Relaxed structures: InGa2Al3N6

In InGa2Al3N6, a fraction x of the In atoms was replaced by Sc. Every composition used one cell of 24 atoms with 2 of these sites, and the atoms and the lattice relaxed.

InGa2Al3N6 (started in P1), relaxed in LDA (CP2K):
{"group": "Cm", "cell": {"a": 16.558, "b": 3.168, "c": 5.165, "beta": 90.17}, "sites": [["Al", "2a", 0.2207, 0, 0.5056], ["Al", "2a", 0.3913, 0.5, 0.5], ["Al", "2a", 0.4472, 0, 0.9978], ["Ga", "2a", 0.0546, 0.5, 0.5007], ["Ga", "2a", 0.107, 0, 0.0015], ["In", "2a", 0.2803, 0.5, 0.0043], ["N", "2a", 0.0524, 0.5, 0.8789], ["N", "2a", 0.1128, 0, 0.379], ["N", "2a", 0.2124, 0, 0.8604], ["N", "2a", 0.2788, 0.5, 0.4179], ["N", "2a", 0.4009, 0.5, 0.866], ["N", "2a", 0.4417, 0, 0.368]]}

ScInGa4Al6N12 (P1), relaxed in LDA (CP2K):
24
Lattice="5.1241 3.1558 0.0017 5.1241 -3.1558 0.0019 -0.0284 1.5781 -8.293" pbc="T T T"
Al 5.084 -0.003 -7.411
Al 5.085 3.159 -7.41
N 6.99 0.004 -7.326
N 6.99 3.152 -7.325
N 4.404 1.578 -6.641
N 9.562 1.578 -6.616
Al 2.512 1.578 -6.47
Al 7.684 1.578 -6.5
In 5.154 1.578 -4.66
Sc 5.048 -1.578 -4.631
N 2.035 1.578 -4.616
N 7.298 1.578 -4.628
Al 2.572 0.019 -3.661
Al 7.697 -0.019 -3.66
N 4.419 -0.02 -3.542
N 4.419 3.176 -3.542
N 1.947 -0.002 -1.871
N 7.073 0.002 -1.87
Ga 5.13 0.001 -1.779
Ga 5.128 3.155 -1.778
N 4.511 -1.577 -0.869
Ga 2.565 1.578 -0.9
N 4.511 1.576 -0.867
Ga 7.69 1.579 -0.899

ScGa2Al3N6 (P1), relaxed in r2SCAN (VASP):
24
Lattice="5.1146 3.1934 0.0033 5.1144 -3.1931 0.0033 -0.0308 1.5967 -8.3494" pbc="T T T"
Al 5.069 0 -7.458
Al 5.069 3.193 -7.458
N 6.984 0 -7.371
N 6.984 3.194 -7.371
N 4.423 1.597 -6.66
N 9.537 1.597 -6.656
Al 2.528 1.597 -6.529
Al 7.642 1.597 -6.526
Sc 5.054 -1.597 -4.657
N 2.086 1.597 -4.652
Sc 5.054 1.597 -4.658
N 7.2 1.597 -4.648
Al 2.563 0 -3.689
Al 7.677 0 -3.686
N 4.43 0 -3.585
N 4.43 3.193 -3.585
N 1.955 0.001 -1.884
N 7.069 0.001 -1.88
Ga 5.116 0 -1.795
Ga 5.116 3.193 -1.795
N 4.514 -1.597 -0.878
Ga 2.558 1.598 -0.908
N 4.514 1.597 -0.878
Ga 7.673 1.598 -0.905

ScGa2Al3N6 (started in P1), relaxed in LDA (CP2K):
{"group": "Cm", "cell": {"a": 16.55, "b": 3.167, "c": 5.072, "beta": 90.23}, "sites": [["Al", "2a", 0.2213, 0, 0.5027], ["Al", "2a", 0.3909, 0.5, 0.4986], ["Al", "2a", 0.4463, 0, 0.9969], ["Ga", "2a", 0.0543, 0.5, 0.5015], ["Ga", "2a", 0.1078, 0, 0.0023], ["N", "2a", 0.0526, 0.5, 0.8838], ["N", "2a", 0.1128, 0, 0.3844], ["N", "2a", 0.2155, 0, 0.8691], ["N", "2a", 0.2787, 0.5, 0.4082], ["N", "2a", 0.3984, 0.5, 0.8698], ["N", "2a", 0.4417, 0, 0.3713], ["Sc", "2a", 0.2791, 0.5, 0.9912]]}
